Relaxed structures: ZrTiSi4

Biaxial strain was applied to ZrTiSi4 in the (001) plane. Positive strain is tensile. Indices refer to the conventional cell of the ordered crystal (Amm2). The atoms and the rest of the lattice relaxed, so that the only stress is the imposed one.

ZrTiSi4 (Amm2), -0.5% biaxial strain in the (001) plane, relaxed in PBE (VASP):
{"group": "Amm2", "cell": {"a": 3.611, "b": 3.604, "c": 14.291}, "sites": [["Si", "2a", 0, 0, 0.243], ["Si", "2a", 0, 0, 0.5642], ["Si", "2b", 0.5, 0, 0.4534], ["Si", "2b", 0.5, 0, 0.7429], ["Ti", "2b", 0.5, 0, 0.1031], ["Zr", "2a", 0, 0, 0.8934]]}

ZrTiSi4 (Amm2), +0.5% biaxial strain in the (001) plane, relaxed in PBE (VASP):
{"group": "Amm2", "cell": {"a": 3.647, "b": 3.64, "c": 14.175}, "sites": [["Si", "2a", 0, 0, 0.4356], ["Si", "2a", 0, 0, 0.7569], ["Si", "2b", 0.5, 0, 0.2569], ["Si", "2b", 0.5, 0, 0.5474], ["Ti", "2b", 0.5, 0, 0.8973], ["Zr", "2a", 0, 0, 0.1059]]}

ZrTiSi4 (Amm2), +1% biaxial strain in the (001) plane, relaxed in PBE (VASP):
{"group": "Amm2", "cell": {"a": 3.665, "b": 3.658, "c": 14.122}, "sites": [["Si", "2a", 0, 0, 0.2432], ["Si", "2a", 0, 0, 0.5644], ["Si", "2b", 0.5, 0, 0.4522], ["Si", "2b", 0.5, 0, 0.7432], ["Ti", "2b", 0.5, 0, 0.1026], ["Zr", "2a", 0, 0, 0.8944]]}

ZrTiSi4 (Amm2), +1% biaxial strain in the (001) plane, other dimensions held, relaxed in PBE (VASP):
{"group": "Amm2", "cell": {"a": 3.665, "b": 3.658, "c": 14.231}, "sites": [["Si", "2a", 0, 0, 0.2432], ["Si", "2a", 0, 0, 0.5641], ["Si", "2b", 0.5, 0, 0.4526], ["Si", "2b", 0.5, 0, 0.7432], ["Ti", "2b", 0.5, 0, 0.1029], ["Zr", "2a", 0, 0, 0.894]]}
